Relaxed structures: Ga5Al3As8

In Ga5Al3As8, one Al atom in 9 (site 2 of 3) was replaced by Be, Si or Pb. All runs used one cell of 48 atoms, in which the atoms and the lattice relaxed.

Ga5Al3As8 (R3m), relaxed in r2SCAN+rVV10:
{"group": "R3m", "cell": {"a": 3.998, "c": 78.328}, "sites": [["Al", "3a", 0, 0, 0.2499], ["Al", "3a", 0, 0, 0.4999], ["Al", "3a", 0, 0, 0], ["As", "3a", 0, 0, 0.0313], ["As", "3a", 0, 0, 0.1562], ["As", "3a", 0, 0, 0.2812], ["As", "3a", 0, 0, 0.4063], ["As", "3a", 0, 0, 0.5312], ["As", "3a", 0, 0, 0.6563], ["As", "3a", 0, 0, 0.7812], ["As", "3a", 0, 0, 0.9063], ["Ga", "3a", 0, 0, 0.1249], ["Ga", "3a", 0, 0, 0.3751], ["Ga", "3a", 0, 0, 0.6251], ["Ga", "3a", 0, 0, 0.75], ["Ga", "3a", 0, 0, 0.875]]}

Be substituting for Al (site 2 of 3) in Ga5Al3As8 (R3m), 1 in 9, relaxed in r2SCAN:
48
Lattice="0.0005 -6.9267 -0.0005 -5.9979 -3.4629 -0.0009 -2.0024 -1.1561 -26.0411" pbc="T T T"
As -6.002 -8.083 -23.583
As -2.002 -8.082 -23.583
As -4.001 -4.62 -23.583
Ga -6.002 -5.774 -22.757
Ga -2.003 -5.774 -22.75
Ga -4.002 -2.311 -22.757
As -6.001 -5.774 -20.309
As -2.002 -5.774 -20.3
As -4.002 -2.311 -20.309
Ga -4.005 -6.93 -19.48
Ga -5.999 -3.467 -19.48
Ga -2.003 -3.462 -19.479
As -4.007 -6.932 -17.038
As -5.994 -3.468 -17.038
As -2.002 -3.457 -17.038
Ga -6.01 -8.088 -16.188
Ga -2.002 -8.072 -16.187
Ga -3.992 -4.625 -16.187
As -6.108 -8.145 -13.756
As -2 -7.954 -13.756
As -3.889 -4.681 -13.756
Al -5.999 -5.773 -13.083
Be -2.001 -5.773 -13.06
Al -4 -2.31 -13.083
As -1.999 -5.772 -10.761
As -5.997 -5.772 -10.614
As -3.998 -2.308 -10.613
Ga -6.033 -10.369 -9.842
Ga -3.963 -6.906 -9.841
Ga -2 -3.504 -9.841
As -6.002 -10.386 -7.369
As -3.992 -6.923 -7.369
As -1.998 -3.469 -7.368
Al -5.995 -8.079 -6.567
Al -4 -4.616 -6.567
Al -1.999 -1.157 -6.566
As -5.995 -8.079 -4.098
As -4 -4.616 -4.098
As -1.999 -1.156 -4.097
Ga -5.998 -5.772 -3.274
Ga -1.999 -5.772 -3.278
Ga -3.999 -2.309 -3.273
As -5.998 -5.771 -0.813
As -1.999 -5.772 -0.816
As -3.998 -2.309 -0.812
Al -3.999 -6.927 -0.004
Al 0 -6.926 -0.003
Al -1.999 -3.464 -0.003

Be substituting for Al (site 2 of 3) in Ga5Al3As8 (R3m), 1 in 9, relaxed in PBEsol:
48
Lattice="0.0007 -6.9181 -0.0005 -5.9902 -3.4584 -0.001 -2.0002 -1.1548 -25.9928" pbc="T T T"
As -5.994 -8.073 -23.534
As -2 -8.071 -23.533
As -3.996 -4.615 -23.533
Ga -5.994 -5.767 -22.711
Ga -2 -5.767 -22.702
Ga -3.998 -2.308 -22.711
As -5.994 -5.766 -20.267
As -2 -5.767 -20.255
As -3.997 -2.308 -20.266
Ga -4.001 -6.922 -19.438
Ga -5.991 -3.463 -19.437
Ga -2.001 -3.457 -19.437
As -4.003 -6.923 -16.999
As -5.986 -3.464 -16.999
As -1.999 -3.452 -16.998
Ga -6.003 -8.078 -16.151
Ga -1.999 -8.062 -16.15
Ga -3.987 -4.619 -16.15
As -6.113 -8.142 -13.721
As -1.997 -7.93 -13.721
As -3.872 -4.683 -13.721
Al -5.992 -5.765 -13.067
Al -3.995 -2.307 -13.066
Be -1.999 -5.766 -13.039
As -1.996 -5.765 -10.761
As -5.99 -5.764 -10.598
As -3.993 -2.306 -10.598
Ga -6.028 -10.355 -9.834
Ga -3.956 -6.896 -9.833
Ga -1.997 -3.503 -9.833
As -5.995 -10.373 -7.367
As -3.987 -6.914 -7.366
As -1.996 -3.465 -7.365
Al -5.987 -8.069 -6.56
Al -3.996 -4.61 -6.56
Al -1.997 -1.156 -6.559
As -5.987 -8.069 -4.092
As -3.995 -4.61 -4.092
As -1.996 -1.155 -4.092
Ga -5.99 -5.764 -3.27
Ga -1.997 -5.765 -3.277
Ga -3.994 -2.306 -3.27
As -5.99 -5.764 -0.814
As -1.997 -5.765 -0.818
As -3.993 -2.306 -0.813
Al -3.993 -6.918 -0.001
Al -0.001 -6.917 0
Al -1.996 -3.46 0

Be substituting for Al (site 2 of 3) in Ga5Al3As8 (R3m), 1 in 9, relaxed in r2SCAN+rVV10:
48
Lattice="0.0005 -6.905 0.0001 -5.9792 -3.4521 0.0002 -1.9925 -1.1504 -25.9561" pbc="T T T"
As -5.979 -8.056 -23.502
As -1.993 -8.054 -23.502
As -3.985 -4.604 -23.502
Ga -5.979 -5.754 -22.68
Ga -1.993 -5.754 -22.673
Ga -3.986 -2.302 -22.68
As -5.979 -5.754 -20.241
As -1.993 -5.754 -20.231
As -3.986 -2.301 -20.241
Ga -3.989 -6.907 -19.415
Ga -5.976 -3.454 -19.415
Ga -1.993 -3.449 -19.415
As -3.992 -6.908 -16.982
As -5.973 -3.456 -16.981
As -1.993 -3.445 -16.982
Ga -5.989 -8.061 -16.135
Ga -1.993 -8.045 -16.135
Ga -3.977 -4.609 -16.135
As -6.09 -8.12 -13.71
As -1.992 -7.926 -13.71
As -3.874 -4.667 -13.71
Al -5.979 -5.754 -13.042
Be -1.993 -5.754 -13.018
Al -3.986 -2.301 -13.042
As -1.992 -5.754 -10.729
As -5.978 -5.753 -10.578
As -3.985 -2.301 -10.579
Ga -6.014 -10.336 -9.81
Ga -3.95 -6.884 -9.81
Ga -1.992 -3.493 -9.81
As -5.983 -10.353 -7.346
As -3.979 -6.901 -7.346
As -1.992 -3.458 -7.346
Al -5.976 -8.054 -6.545
Al -3.988 -4.601 -6.545
Al -1.992 -1.153 -6.546
As -5.976 -8.054 -4.083
As -3.987 -4.602 -4.083
As -1.993 -1.153 -4.083
Ga -5.979 -5.753 -3.261
Ga -1.993 -5.754 -3.267
Ga -3.986 -2.301 -3.261
As -5.979 -5.753 -0.809
As -1.993 -5.754 -0.813
As -3.986 -2.302 -0.809
Al -3.986 -6.905 -0.001
Al 0 -6.904 -0.001
Al -1.993 -3.454 -0.001

Si substituting for Al (site 2 of 3) in Ga5Al3As8 (R3m), 1 in 9, relaxed in r2SCAN:
48
Lattice="0.0063 -6.9662 -0.0015 -6.0234 -3.4776 -0.003 -2.0176 -1.1649 -26.0882" pbc="T T T"
As -6.029 -8.127 -23.634
As -2.011 -8.129 -23.632
As -4.022 -4.647 -23.632
Ga -6.032 -5.806 -22.822
Ga -2.014 -5.81 -22.812
Ga -4.027 -2.325 -22.821
As -6.031 -5.805 -20.366
As -2.013 -5.809 -20.351
As -4.025 -2.324 -20.364
Ga -4.027 -6.972 -19.564
Ga -6.031 -3.487 -19.564
Ga -2.017 -3.483 -19.562
As -4.029 -6.973 -17.098
As -6.019 -3.488 -17.098
As -2.012 -3.472 -17.097
Ga -6.046 -8.137 -16.319
Ga -2.011 -8.11 -16.318
Ga -4.005 -4.656 -16.318
As -6.058 -8.144 -13.833
As -2.007 -8.086 -13.831
As -3.982 -4.665 -13.831
Si -2.008 -5.806 -13.059
Al -6.028 -5.802 -13.026
Al -4.021 -2.323 -13.024
As -2.003 -5.803 -10.663
As -6.023 -5.8 -10.599
As -4.017 -2.32 -10.598
Ga -4.024 -6.97 -9.813
Ga -6.019 -3.486 -9.81
Ga -2.011 -3.473 -9.808
As -6.026 -10.437 -7.358
As -4 -6.956 -7.36
As -2.004 -3.492 -7.355
Al -6.014 -8.119 -6.548
Al -4.019 -4.638 -6.546
Al -2.008 -1.165 -6.545
As -6.014 -8.119 -4.094
As -4.014 -4.638 -4.093
As -2.006 -1.161 -4.092
Ga -6.022 -5.8 -3.268
Ga -2.004 -5.804 -3.274
Ga -4.016 -2.319 -3.267
As -6.021 -5.799 -0.811
As -2.003 -5.803 -0.815
As -4.015 -2.318 -0.81
Al -4.012 -6.963 -0.006
Al 0.004 -6.966 -0.004
Al -2.006 -3.483 -0.004

Si substituting for Al (site 2 of 3) in Ga5Al3As8 (R3m), 1 in 9, relaxed in PBEsol:
48
Lattice="0.0064 -6.958 -0.0019 -6.0162 -3.4735 -0.0038 -2.0178 -1.165 -26.058" pbc="T T T"
As -6.024 -8.119 -23.603
As -2.011 -8.12 -23.601
As -4.019 -4.643 -23.601
Ga -6.028 -5.801 -22.796
Ga -2.014 -5.804 -22.783
Ga -4.024 -2.323 -22.794
As -6.026 -5.8 -20.343
As -2.012 -5.803 -20.325
As -4.023 -2.322 -20.341
Ga -4.025 -6.965 -19.542
Ga -6.025 -3.484 -19.542
Ga -2.017 -3.479 -19.54
As -4.028 -6.967 -17.08
As -6.011 -3.485 -17.08
As -2.011 -3.467 -17.078
Ga -6.043 -8.13 -16.303
Ga -2.01 -8.099 -16.301
Ga -4 -4.653 -16.301
As -6.055 -8.137 -13.823
As -2.006 -8.072 -13.82
As -3.975 -4.663 -13.82
Al -6.022 -5.796 -13.012
Si -2.006 -5.799 -13.042
Al -4.017 -2.321 -13.01
As -6.017 -5.794 -10.586
As -2.002 -5.797 -10.648
As -4.014 -2.318 -10.584
Ga -4.02 -6.962 -9.805
Ga -6.014 -3.483 -9.801
Ga -2.01 -3.471 -9.799
As -6.02 -10.425 -7.354
As -3.995 -6.948 -7.355
As -2.003 -3.489 -7.35
Al -6.006 -8.109 -6.542
Al -4.016 -4.632 -6.54
Al -2.007 -1.165 -6.538
As -6.007 -8.109 -4.088
As -4.011 -4.633 -4.087
As -2.004 -1.161 -4.085
Ga -6.015 -5.793 -3.265
Ga -2.002 -5.797 -3.273
Ga -4.012 -2.317 -3.264
As -6.014 -5.792 -0.812
As -2.001 -5.797 -0.817
As -4.01 -2.316 -0.81
Al -4.008 -6.955 -0.004
Al 0.004 -6.957 -0.002
Al -2.004 -3.48 -0.002

Si substituting for Al (site 2 of 3) in Ga5Al3As8 (R3m), 1 in 9, relaxed in r2SCAN+rVV10:
48
Lattice="0.0062 -6.9432 -0.0015 -6.0036 -3.4662 -0.0029 -2.0108 -1.1609 -26.004" pbc="T T T"
As -6.009 -8.101 -23.555
As -2.004 -8.102 -23.553
As -4.008 -4.631 -23.553
Ga -6.012 -5.787 -22.746
Ga -2.008 -5.79 -22.735
Ga -4.013 -2.317 -22.744
As -6.011 -5.786 -20.298
As -2.007 -5.79 -20.283
As -4.012 -2.316 -20.297
Ga -4.014 -6.949 -19.499
Ga -6.011 -3.475 -19.499
Ga -2.011 -3.471 -19.497
As -4.016 -6.95 -17.042
As -5.998 -3.476 -17.043
As -2.005 -3.46 -17.041
Ga -6.026 -8.111 -16.266
Ga -2.004 -8.083 -16.265
Ga -3.991 -4.641 -16.265
As -6.038 -8.117 -13.791
As -2.001 -8.061 -13.79
As -3.97 -4.649 -13.79
Al -6.008 -5.783 -12.986
Si -2.002 -5.787 -13.023
Al -4.008 -2.315 -12.985
As -6.003 -5.781 -10.566
As -1.997 -5.784 -10.633
As -4.004 -2.312 -10.565
Ga -4.01 -6.946 -9.783
Ga -6 -3.474 -9.78
Ga -2.004 -3.463 -9.778
As -6.006 -10.403 -7.337
As -3.987 -6.933 -7.338
As -1.998 -3.481 -7.334
Al -5.994 -8.092 -6.528
Al -4.006 -4.623 -6.526
Al -2.002 -1.162 -6.525
As -5.994 -8.092 -4.08
As -4.001 -4.623 -4.079
As -1.999 -1.158 -4.078
Ga -6.002 -5.78 -3.257
Ga -1.997 -5.784 -3.264
Ga -4.002 -2.311 -3.256
As -6.001 -5.78 -0.808
As -1.997 -5.784 -0.812
As -4.001 -2.311 -0.807
Al -3.999 -6.94 -0.005
Al 0.004 -6.942 -0.003
Al -1.999 -3.472 -0.003

Pb substituting for Al (site 2 of 3) in Ga5Al3As8 (R3m), 1 in 9, spin-polarized, relaxed in r2SCAN:
48
Lattice="0.0002 -6.9899 -0.0003 -6.0532 -3.4948 -0.0007 -2.0199 -1.1662 -26.3618" pbc="T T T"
As -6.053 -8.155 -23.904
As -4.041 -4.659 -23.904
As -2.02 -1.171 -23.904
Ga -6.055 -5.826 -23.084
Ga -2.02 -5.827 -23.107
Ga -4.038 -2.331 -23.084
As -2.02 -5.826 -20.658
As -6.055 -5.826 -20.625
As -4.037 -2.331 -20.625
Ga -6.067 -10.479 -19.832
Ga -4.026 -6.984 -19.831
Ga -2.02 -3.51 -19.832
As -6.078 -10.473 -17.371
As -4.015 -6.978 -17.37
As -2.019 -3.522 -17.37
Ga -6.022 -8.137 -16.565
Ga -4.071 -4.642 -16.564
Ga -2.02 -1.205 -16.564
As -5.814 -8.017 -14.119
As -4.276 -4.523 -14.119
As -2.019 -1.442 -14.118
Al -6.055 -5.825 -13.159
Pb -2.018 -5.825 -13.244
Al -4.037 -2.331 -13.159
As -6.054 -5.825 -10.678
As -4.036 -2.33 -10.677
As -2.017 -5.825 -10.487
Ga -4.058 -7.003 -9.798
Ga -6.031 -3.508 -9.798
Ga -2.018 -3.469 -9.797
As -4.048 -6.997 -7.337
As -6.04 -3.503 -7.336
As -2.018 -3.48 -7.336
Al -6.06 -8.159 -6.536
Al -2.018 -8.147 -6.535
Al -4.029 -4.664 -6.535
As -6.057 -8.157 -4.078
As -2.018 -8.15 -4.077
As -4.031 -4.662 -4.077
Ga -6.053 -5.825 -3.265
Ga -2.017 -5.825 -3.252
Ga -4.036 -2.33 -3.265
As -4.036 -9.319 -0.805
As -6.053 -5.826 -0.805
As -2.016 -5.824 -0.795
Al -4.035 -6.989 -0.004
Al -6.052 -3.498 -0.004
Al -2.02 -3.492 -0.003

Pb substituting for Al (site 2 of 3) in Ga5Al3As8 (R3m), 1 in 9, spin-polarized, relaxed in PBEsol:
48
Lattice="0.0005 -6.983 -0.0007 -6.0468 -3.4911 -0.0014 -2.0203 -1.1664 -26.3234" pbc="T T T"
As -6.048 -8.148 -23.866
As -4.04 -4.655 -23.865
As -2.02 -1.171 -23.865
Ga -6.051 -5.822 -23.051
Ga -2.021 -5.822 -23.074
Ga -4.036 -2.33 -23.05
As -6.05 -5.821 -20.595
As -2.019 -5.821 -20.626
As -4.035 -2.329 -20.594
Ga -6.061 -10.47 -19.806
Ga -4.024 -6.979 -19.804
Ga -2.02 -3.506 -19.804
As -6.069 -10.465 -17.346
As -4.015 -6.974 -17.344
As -2.019 -3.516 -17.344
Ga -6.022 -8.132 -16.55
Ga -4.062 -4.641 -16.55
Ga -2.019 -1.198 -16.549
As -5.825 -8.019 -14.102
As -4.255 -4.529 -14.102
As -2.019 -1.421 -14.101
Pb -2.016 -5.82 -13.205
Al -6.05 -5.819 -13.135
Al -4.033 -2.33 -13.135
As -6.048 -5.819 -10.66
As -4.032 -2.328 -10.66
As -2.015 -5.819 -10.463
Ga -4.057 -6.998 -9.788
Ga -6.022 -3.507 -9.787
Ga -2.017 -3.462 -9.786
As -4.045 -6.991 -7.332
As -6.035 -3.499 -7.33
As -2.017 -3.477 -7.329
Al -6.055 -8.152 -6.528
Al -2.016 -8.138 -6.526
Al -4.024 -4.661 -6.526
As -6.051 -8.149 -4.072
As -2.016 -8.142 -4.069
As -4.027 -4.658 -4.069
Ga -6.047 -5.82 -3.264
Ga -4.032 -2.328 -3.263
Ga -2.016 -5.819 -3.249
As -4.032 -9.31 -0.807
As -6.047 -5.82 -0.807
As -2.014 -5.818 -0.795
Al -4.031 -6.983 -0.003
Al -6.046 -3.495 -0.003
Al -2.018 -3.489 -0.002

Pb substituting for Al (site 2 of 3) in Ga5Al3As8 (R3m), 1 in 9, spin-polarized, relaxed in r2SCAN+rVV10:
48
Lattice="0.0005 -6.9667 -0.0004 -6.0326 -3.4829 -0.0008 -2.0134 -1.1625 -26.2687" pbc="T T T"
As -6.032 -8.127 -23.816
As -4.028 -4.643 -23.816
As -2.013 -1.167 -23.815
Ga -6.035 -5.807 -22.998
Ga -2.014 -5.807 -23.023
Ga -4.025 -2.323 -22.998
As -2.013 -5.807 -20.584
As -6.034 -5.807 -20.549
As -4.024 -2.323 -20.548
Ga -6.047 -10.444 -19.761
Ga -4.012 -6.961 -19.759
Ga -2.013 -3.499 -19.76
As -6.057 -10.438 -17.309
As -4.001 -6.955 -17.307
As -2.013 -3.511 -17.308
Ga -6.002 -8.11 -16.506
Ga -4.057 -4.626 -16.506
Ga -2.013 -1.2 -16.506
As -5.793 -7.989 -14.071
As -4.265 -4.505 -14.071
As -2.012 -1.441 -14.071
Pb -2.013 -5.807 -13.208
Al -6.034 -5.806 -13.111
Al -4.024 -2.323 -13.11
As -6.033 -5.805 -10.64
As -4.022 -2.322 -10.639
As -2.01 -5.805 -10.458
Ga -4.042 -6.978 -9.767
Ga -6.011 -3.496 -9.767
Ga -2.011 -3.459 -9.767
As -4.034 -6.974 -7.315
As -6.02 -3.491 -7.314
As -2.011 -3.468 -7.313
Al -6.04 -8.132 -6.516
Al -2.011 -8.119 -6.514
Al -4.014 -4.649 -6.514
As -6.036 -8.13 -4.064
As -2.01 -8.123 -4.062
As -4.017 -4.647 -4.062
Ga -6.033 -5.806 -3.254
Ga -4.022 -2.322 -3.254
Ga -2.01 -5.805 -3.24
As -4.022 -9.288 -0.802
As -6.032 -5.807 -0.802
As -2.009 -5.804 -0.792
Al -4.02 -6.966 -0.002
Al -6.031 -3.486 -0.002
Al -2.013 -3.48 -0.001
